Computed properties of TiCoSb (P4/nmm)

TiCoSb was derived from TiMnSb (P4/nmm) by replacing Mn by Co.

Method
The geometry is from r2SCAN (our DFT code, 500 eV cutoff) under symmetry constraints. Values from PBEsol (our DFT code) and the hybrid HISS+SOC (our DFT code) follow a separate relaxation.

Computing times, on virtual CPUs of a shared AMD EPYC server
Method | k-points | One run
r2SCAN (our DFT code) | 9×9×6 | 32 s on 1 CPU
r2SCAN (VASP) | 9×9×6 | not given
PBEsol (our DFT code) | 9×9×6 | 34 s on 1 CPU
LAK (VASP) | 9×9×6 | not given
HSE06 (our DFT code) | 7×7×5 | 36 s on 4 CPUs
HISS+SOC (our DFT code) | 7×7×5 | 5.8 min on 12 CPUs
PBEsol+DMFT (w2dynamics) | 10×10×6 | not given
One run is the wall time to compute the 6-atom cell from scratch, at fixed geometry with those k-points, plus any analysis of its bands, orbitals and charges, which differs between methods. DMFT's k-points and times are for primitive cells, which can have fewer atoms, and one run covers its bands and all the iterations of its loop.

The properties listed below are for a state with no moment on Co. HISS+SOC tends to make a metal's bands too wide and its moments too large, so a GGA is often nearer to measurement. HISS is a doubly range-separated hybrid on PBE, with exact exchange only at middle range. The density of states is a broadened average over interpolated bands, and can be 20% or more from the value at the Fermi level itself.

Structure
The crystal is tetragonal (P4/nmm). Its primitive cell in JSON:
{"lattice_angstrom": [[3.95, 0.0, 0.0], [0.0, 3.95, 0.0], [0.0, 0.0, 6.2318]], "species": ["Ti", "Ti", "Co", "Co", "Sb", "Sb"], "fractional": [[0.5, 0.0, 0.2897], [0.0, 0.5, 0.7103], [0.0, 0.0, 0.0], [0.5, 0.5, 0.0], [0.5, 0.0, 0.7356], [0.0, 0.5, 0.2644]]}

Properties
Property | r2SCAN | PBEsol | HISS+SOC
Formation energy (eV/atom) | −0.359 | −0.459 | n/a
Volume per atom (Å³) | 16.21 | 15.87 | 15.56
Bulk modulus (GPa) | n/a | 145 | n/a
Density of states at E_F (states/eV per atom) | 0.47 | 0.49 | n/a

It has no band gap in r2SCAN, and the states at the Fermi level are mainly Co d and Ti d. LAK in the program VASP disagrees on the formation energy, giving −0.169 eV/atom. Dynamical mean-field theory (PBEsol+DMFT in w2dynamics; U = 7.3 eV and J = 0.88 eV on Co d; U = 3.7 eV and J = 0.57 eV on Ti d; a static U of 2 eV on Sb p) describes the paramagnet at 600 K. Such results depend on U and J, and some true Mott insulators stay metals. The paramagnet is a Fermi liquid. It has a mass enhancement of 1.5 and no large unscreened d moment.

Experiment
A sample of this composition has been made, with a cell that fits F-43m (quoted by Fecher et al., 2006).

Stability
At 0 K, r2SCAN finds no imaginary vibration at the zone centre, though the machine-learned potential SevenNet-l3i5 finds almost no stiffness against one strain.